Tetragonal GdNi9Si2 from first principles

The starting structure is that of NdNi9Si2 (I41/amd), with Nd replaced by Gd.

Method
VASP relaxed the atoms and the lattice in PBE+U, with PBE PAW potentials (Si, Ni_pv, Gd), a 520 eV cutoff, Gaussian smearing of 0.1 eV, U = 6 eV on Gd f and 5×5×5 k-points along the computed cell's own vectors. The spins are collinear and spin–orbit coupling is left out, so no moment has an orbital part. An atom's moment is the part within a sphere round it, so the atoms' moments needn't add up to the cell's. In a test, a search of spin orders like the one below ended with antiparallel spins for three in four known antiferromagnets, and with parallel ones for seven in eight ferromagnets.

Computing times, on virtual CPUs of a shared Intel Xeon server
Method | k-points | Work | Runs | Total CPU time
PBE+U (VASP) | 5×5×5 | 1 cell of 24 atoms, relaxed | 4 | 20 h
A total includes any relaxation, mostly from another method's geometry, and further runs for band edges, spin states, other properties or references, whose cells and meshes can differ.

The PBE+U formation energy is against the pure elements, each relaxed by the same method, and has no fitted corrections. In a test on known compounds, such values lay typically 0.05 eV per atom from measured enthalpies, and over 0.18 in one case of ten. It doesn't show whether the crystal is stable against other compounds.

Structure
The crystal is tetragonal (I41/amd). Its 24-atom cell in extended XYZ format, in Å:
24
Lattice="-4.8873 4.8873 3.0852 4.8873 -4.8873 3.0852 4.8873 4.8873 -3.0852" pbc="T T T"
Si 0 2.444 0.771
Si 2.444 4.887 2.314
Si -2.444 4.887 2.314
Si 0 7.331 0.771
Ni 0 0 0
Ni 0 4.887 1.543
Ni 1.986 3.675 0.379
Ni 2.902 -1.212 3.464
Ni 3.675 -2.902 1.921
Ni 6.099 -2.902 1.921
Ni 1.986 6.099 0.379
Ni 2.902 1.212 3.464
Ni 3.675 2.902 1.921
Ni 6.099 2.902 1.921
Ni 7.789 1.212 1.164
Ni 1.986 1.212 1.164
Ni 1.212 2.902 2.706
Ni -1.212 2.902 2.706
Ni 7.789 -1.212 1.164
Ni 1.986 -1.212 1.164
Ni 6.099 1.986 -0.379
Ni 3.675 1.986 -0.379
Gd 4.887 0 1.543
Gd 0 0 3.085

Spin moments in μB, in the same order of atoms:
PBE+U: 0.00 0.00 0.00 0.00 −0.02 −0.02 −0.02 −0.02 −0.02 −0.02 −0.02 −0.02 −0.02 −0.02 −0.02 −0.02 −0.02 −0.02 −0.02 −0.02 −0.02 −0.02 6.89 6.89

Results
Net spin moment of the 24-atom cell: PBE+U gives 14.02 μB
Formation energy: PBE+U gives −0.471 eV/atom
Volume: PBE+U gives 12.28 Å³ per atom

In PBE+U the state given has parallel spins, and no gap or one of under 0.1 eV. Its spins started with sizes of 1.5 μB on Ni and 7 μB on Gd. The crystal was first relaxed from a start with the spin of Gd opposed to those of the 3d metals, and two other patterns of signs were then tried at that geometry. The first state is the one given. The nearest other had antiparallel spins that cancel, and lay within 1 meV per atom of Gd of it, above or below. So small a difference leaves the true order open. The relaxation kept the symmetry of the atoms and their starting spins. Any distortions of under 0.02 Å were then averaged out.